Relaxed structures: Cd2HgSeTe2

Films of Cd2HgSeTe2 with (010) faces were cut to different thicknesses. Each has the bulk's composition, and bare surfaces. Indices refer to the conventional cell of the ordered crystal (Imm2). On the tetragonal axes of the simpler crystal in which Se and Te aren't told apart, (010) is of the type {100}. The in-plane lattice was held at the bulk's, and all atoms relaxed.

Cd2HgSeTe2 (Imm2), relaxed in PBE:
{"group": "Imm2", "cell": {"a": 4.605, "b": 4.614, "c": 19.36}, "sites": [["Cd", "2a", 0, 0, 0.0004], ["Cd", "2a", 0, 0, 0.674], ["Hg", "2a", 0, 0, 0.3262], ["Se", "2b", 0, 0.5, 0.2486], ["Te", "2b", 0, 0.5, 0.5872], ["Te", "2b", 0, 0.5, 0.9135]]}

The (010) surface of Cd2HgSeTe2 (Imm2), 4.6 Å film, relaxed in PBE:
12
Lattice="4.6051 0 0 0 19.3611 0 0 0 15.3036" pbc="T T F"
Te 0 17.556 6.078
Te 0 11.028 6.166
Se 0 4.59 6.556
Hg 2.303 16.311 7.112
Cd 2.303 9.893 7.304
Cd 2.303 3.545 7.427
Cd 0 13.225 7.877
Cd 0 0.212 8
Hg 0 6.631 8.192
Se 2.303 14.271 8.748
Te 2.303 1.347 9.137
Te 2.303 7.875 9.225

The (010) surface of Cd2HgSeTe2 (Imm2), 6.9 Å film, relaxed in PBE:
18
Lattice="4.6051 0 0 0 19.3611 0 0 0 17.6072" pbc="T T F"
Te 0 11.4 6.267
Te 0 17.652 6.301
Se 0 4.796 6.416
Cd 2.303 3.591 6.956
Cd 2.303 9.985 6.96
Hg 2.303 16.265 7.046
Te 2.303 1.446 8.804
Hg 0 6.07 8.804
Te 2.303 7.849 8.804
Cd 0 12.728 8.804
Se 2.303 14.252 8.804
Cd 0 19.051 8.804
Cd 2.303 9.985 10.648
Hg 2.303 16.265 10.561
Cd 2.303 3.591 10.651
Se 0 4.796 11.191
Te 0 11.4 11.341
Te 0 17.652 11.307

The (010) surface of Cd2HgSeTe2 (Imm2), 9.2 Å film, relaxed in PBE:
24
Lattice="4.6051 0 0 0 19.3611 0 0 0 19.9108" pbc="T T F"
Se 0 4.783 6.317
Te 0 11.451 6.259
Te 0 17.481 6.255
Cd 2.303 3.649 7.021
Cd 2.303 10.108 7.103
Hg 2.303 16.225 7.249
Hg 0 6.3 8.499
Cd 0 19.183 8.502
Cd 0 12.893 8.693
Te 2.303 1.5 8.821
Te 2.303 7.954 8.905
Se 2.303 14.319 9.077
Se 0 4.639 10.834
Te 0 17.635 11.006
Te 0 11.181 11.089
Cd 2.303 3.213 11.218
Cd 2.303 9.503 11.408
Hg 2.303 15.981 11.412
Hg 0 6.544 12.662
Cd 0 0.427 12.808
Cd 0 13.33 12.89
Se 2.303 14.463 13.593
Te 2.303 1.77 13.651
Te 2.303 7.801 13.655
